Y6FeCu3 (P-6)

This crystal was derived from Y3Ru2 (P63/m) by replacing Ru by Cu, then replacing 25% of the Cu by Fe in an ordered pattern.

The geometry is from PBEsol (Quantum ESPRESSO, 45 Ry cutoff) under symmetry constraints. Values from the machine-learned potential MACE-MPA-0 follow a separate relaxation.

Computing times, on virtual CPUs of a shared server
Method | k-points | One run
PBEsol (Quantum ESPRESSO) | 5×5×6 | 5.8 min on 8 CPUs
MACE-MPA-0 | n/a | under 1 s on 1 CPU
One run is the wall time to compute the 10-atom cell from scratch, at fixed geometry with those k-points, plus any analysis of its bands, orbitals and charges, which differs between methods.

The density of states is a broadened average over interpolated bands, and can be 20% or more from the value at the Fermi level itself. The spins were started parallel, and another order may lie lower.

The crystal is hexagonal (P-6). Its primitive cell in POSCAR format:
Y6FeCu3
1.0
-6.4643 0 3.7322
6.4643 0 3.7322
0 4.6935 0
Y Fe Cu
6 1 3
Direct
0.3051 0.927 0.75
0.6922 0.0858 0.25
0.6219 0.6949 0.75
0.3936 0.3078 0.25
0.073 0.3781 0.75
0.9142 0.6064 0.25
0.6667 0.3333 0.75
0.3333 0.6667 0.25
0 0 0.0034
0 0 0.4966

Property | PBEsol | MACE-MPA-0
Formation energy (eV/atom) | −0.030 | −0.058
Spin moment per atom (μB) | 0.04 | n/a
Volume per atom (Å³) | 22.65 | 23.76
Bulk modulus (GPa) | n/a | 53
Density of states within 0.4 eV of E_F (states/eV per atom) | 1.13 | n/a

It has no band gap in PBEsol.

At 0 K, MACE-MPA-0 finds no imaginary vibration in a supercell of 80 atoms. Its PBEsol energy of mixing from Y3Cu2 and Y3Fe2 in the P63/m structure is +10 meV/atom.